Relaxed structures: Zn4SSe2Te

In Zn4SSe2Te, one Zn atom in 16 (next to 2 Se and 2 Te) was replaced by Al, In or Hg. All runs used one cell of 32 atoms, in which the atoms and the lattice relaxed.

Al substituting for Zn (next to 2 Se and 2 Te) in Zn4SSe2Te (Amm2), 1 in 16, relaxed in r2SCAN:
{"group": "Imm2", "cell": {"a": 8.112, "b": 16.286, "c": 11.47}, "sites": [["Al", "2a", 0, 0, 0.8878], ["S", "4d", 0, 0.125, 0.2518], ["S", "4d", 0, 0.3742, 0.2502], ["Se", "4c", 0.2478, 0, 0.5004], ["Se", "4c", 0.2489, 0, 0.0002], ["Se", "8e", 0.2473, 0.2491, 0.5011], ["Te", "4d", 0, 0.1254, 0.75], ["Te", "4d", 0, 0.3755, 0.7467], ["Zn", "2a", 0, 0, 0.3661], ["Zn", "2b", 0, 0.5, 0.3594], ["Zn", "2b", 0, 0.5, 0.886], ["Zn", "4d", 0, 0.2495, 0.3663], ["Zn", "4d", 0, 0.2525, 0.8884], ["Zn", "8e", 0.2271, 0.3759, 0.1221], ["Zn", "8e", 0.2278, 0.1276, 0.125]]}

Al substituting for Zn (next to 2 Se and 2 Te) in Zn4SSe2Te (Amm2), 1 in 16, relaxed in PBEsol:
{"group": "Imm2", "cell": {"a": 8.064, "b": 16.161, "c": 11.396}, "sites": [["Al", "2a", 0, 0, 0.8878], ["S", "4d", 0, 0.125, 0.2516], ["S", "4d", 0, 0.3743, 0.2506], ["Se", "4c", 0.2472, 0, 0.5002], ["Se", "4c", 0.2488, 0.5, 0.5006], ["Se", "8e", 0.2467, 0.2491, 0.501], ["Te", "4d", 0, 0.1261, 0.7491], ["Te", "4d", 0, 0.3755, 0.7467], ["Zn", "2a", 0, 0, 0.3659], ["Zn", "2b", 0, 0.5, 0.3599], ["Zn", "2b", 0, 0.5, 0.8863], ["Zn", "4d", 0, 0.2495, 0.3662], ["Zn", "4d", 0, 0.2525, 0.8887], ["Zn", "8e", 0.227, 0.376, 0.1223], ["Zn", "8e", 0.228, 0.1275, 0.1249]]}

In substituting for Zn (next to 2 Se and 2 Te) in Zn4SSe2Te (Amm2), 1 in 16, relaxed in r2SCAN:
{"group": "Imm2", "cell": {"a": 8.181, "b": 16.293, "c": 11.523}, "sites": [["In", "2a", 0, 0, 0.8886], ["S", "4d", 0, 0.1252, 0.2509], ["S", "4d", 0, 0.3748, 0.2482], ["Se", "4c", 0.2314, 0.5, 0.5081], ["Se", "4c", 0.2479, 0, 0.4997], ["Se", "8e", 0.2478, 0.2513, 0.4999], ["Te", "4d", 0, 0.1315, 0.7392], ["Te", "4d", 0, 0.3746, 0.7518], ["Zn", "2a", 0, 0, 0.3662], ["Zn", "2b", 0, 0.5, 0.3609], ["Zn", "2b", 0, 0.5, 0.8874], ["Zn", "4d", 0, 0.2502, 0.3661], ["Zn", "4d", 0, 0.2503, 0.8893], ["Zn", "8e", 0.2253, 0.3748, 0.1192], ["Zn", "8e", 0.2324, 0.1275, 0.1284]]}

In substituting for Zn (next to 2 Se and 2 Te) in Zn4SSe2Te (Amm2), 1 in 16, relaxed in PBEsol:
{"group": "Imm2", "cell": {"a": 8.123, "b": 16.186, "c": 11.449}, "sites": [["In", "2a", 0, 0, 0.8861], ["S", "4d", 0, 0.1252, 0.2512], ["S", "4d", 0, 0.3747, 0.2493], ["Se", "4c", 0.2324, 0.5, 0.5084], ["Se", "4c", 0.2474, 0, 0.4999], ["Se", "8e", 0.2473, 0.2509, 0.5001], ["Te", "4d", 0, 0.1326, 0.7385], ["Te", "4d", 0, 0.3749, 0.751], ["Zn", "2a", 0, 0, 0.3661], ["Zn", "2b", 0, 0.5, 0.3609], ["Zn", "2b", 0, 0.5, 0.8877], ["Zn", "4d", 0, 0.2499, 0.366], ["Zn", "4d", 0, 0.251, 0.8897], ["Zn", "8e", 0.2244, 0.375, 0.1196], ["Zn", "8e", 0.2315, 0.1277, 0.1282]]}

Hg substituting for Zn (next to 2 Se and 2 Te) in Zn4SSe2Te (Amm2), 1 in 16, relaxed in r2SCAN:
{"group": "Imm2", "cell": {"a": 8.138, "b": 16.247, "c": 11.483}, "sites": [["Hg", "2a", 0, 0, 0.8836], ["S", "4d", 0, 0.1253, 0.2507], ["S", "4d", 0, 0.3753, 0.2486], ["Se", "4c", 0.2329, 0.5, 0.5092], ["Se", "4c", 0.2481, 0, 0.5], ["Se", "8e", 0.2486, 0.252, 0.4992], ["Te", "4d", 0, 0.132, 0.738], ["Te", "4d", 0, 0.3744, 0.7532], ["Zn", "2a", 0, 0, 0.3676], ["Zn", "2b", 0, 0.5, 0.367], ["Zn", "2b", 0, 0.5, 0.8869], ["Zn", "4d", 0, 0.2487, 0.8871], ["Zn", "4d", 0, 0.2507, 0.367], ["Zn", "8e", 0.2292, 0.3741, 0.1203], ["Zn", "8e", 0.235, 0.1258, 0.1273]]}

Hg substituting for Zn (next to 2 Se and 2 Te) in Zn4SSe2Te (Amm2), 1 in 16, relaxed in PBEsol:
{"group": "Imm2", "cell": {"a": 8.087, "b": 16.137, "c": 11.406}, "sites": [["Hg", "2a", 0, 0, 0.8841], ["S", "4d", 0, 0.1253, 0.2508], ["S", "4d", 0, 0.3752, 0.2487], ["Se", "4c", 0.2325, 0.5, 0.5092], ["Se", "4c", 0.2477, 0, 0.5], ["Se", "8e", 0.248, 0.2519, 0.4993], ["Te", "4d", 0, 0.132, 0.7378], ["Te", "4d", 0, 0.3743, 0.753], ["Zn", "2a", 0, 0, 0.3672], ["Zn", "2b", 0, 0.5, 0.3664], ["Zn", "2b", 0, 0.5, 0.887], ["Zn", "4d", 0, 0.2486, 0.8874], ["Zn", "4d", 0, 0.2506, 0.3667], ["Zn", "8e", 0.2287, 0.3741, 0.1204], ["Zn", "8e", 0.2346, 0.1258, 0.1274]]}
